Relaxed structures: MoPBr

Hydrostatic pressure was applied to MoPBr. The atoms and the lattice relaxed at each pressure.

MoPBr (P-6m2), at 1.5 GPa, relaxed in PBE+D3(BJ) (GPAW):
{"group": "P-6m2", "cell": {"a": 3.169, "c": 12.07}, "sites": [["Br", "2h", "1/3", "2/3", 0.1557], ["Mo", "1a", 0, 0, 0], ["Mo", "1d", "1/3", "2/3", 0.5], ["P", "2g", 0, 0, 0.3672]]}

MoPBr (P-6m2), at 3 GPa, relaxed in PBE+D3(BJ) (GPAW):
{"group": "P-6m2", "cell": {"a": 3.15, "c": 11.994}, "sites": [["Br", "2h", "1/3", "2/3", 0.1568], ["Mo", "1a", 0, 0, 0], ["Mo", "1d", "1/3", "2/3", 0.5], ["P", "2g", 0, 0, 0.3659]]}

MoPBr (P-6m2), at 6 GPa, relaxed in PBE+D3(BJ) (GPAW):
{"group": "P-6m2", "cell": {"a": 3.119, "c": 11.872}, "sites": [["Br", "2h", "1/3", "2/3", 0.1584], ["Mo", "1a", 0, 0, 0], ["Mo", "1d", "1/3", "2/3", 0.5], ["P", "2g", 0, 0, 0.364]]}
